Relaxed structures: NiAuSn8

A uniaxial stress strained NiAuSn8 along [001]. Positive strain is tensile. Indices refer to the conventional cell of the ordered crystal (C222). The atoms and the rest of the lattice relaxed, so that the only stress is the imposed one.

NiAuSn8 (C222), +1.5% uniaxial strain along [001], relaxed in PBE:
{"group": "C222", "cell": {"a": 6.501, "b": 11.605, "c": 6.656}, "sites": [["Au", "2a", 0, 0, 0], ["Ni", "2c", 0, 0.5, 0.5], ["Sn", "8l", 0.1526, 0.3736, 0.1831], ["Sn", "8l", 0.1774, 0.1223, 0.6574]]}

NiAuSn8 (C222), +3% uniaxial strain along [001], relaxed in PBE:
{"group": "C222", "cell": {"a": 6.484, "b": 11.565, "c": 6.755}, "sites": [["Au", "2a", 0, 0, 0], ["Ni", "2c", 0, 0.5, 0.5], ["Sn", "8l", 0.1514, 0.3737, 0.1838], ["Sn", "8l", 0.1764, 0.1217, 0.6571]]}

NiAuSn8 (C222), +4.5% uniaxial strain along [001], relaxed in PBE:
{"group": "C222", "cell": {"a": 6.466, "b": 11.527, "c": 6.853}, "sites": [["Au", "2a", 0, 0, 0], ["Ni", "2c", 0, 0.5, 0.5], ["Sn", "8l", 0.1505, 0.3739, 0.1844], ["Sn", "8l", 0.1756, 0.1211, 0.6567]]}

NiAuSn8 (C222), +4.5% uniaxial strain along [001], other dimensions held, relaxed in PBE:
{"group": "C222", "cell": {"a": 6.52, "b": 11.643, "c": 6.853}, "sites": [["Au", "2a", 0, 0, 0], ["Ni", "2c", 0, 0.5, 0.5], ["Sn", "8l", 0.1516, 0.3748, 0.1843], ["Sn", "8l", 0.1769, 0.1206, 0.6564]]}
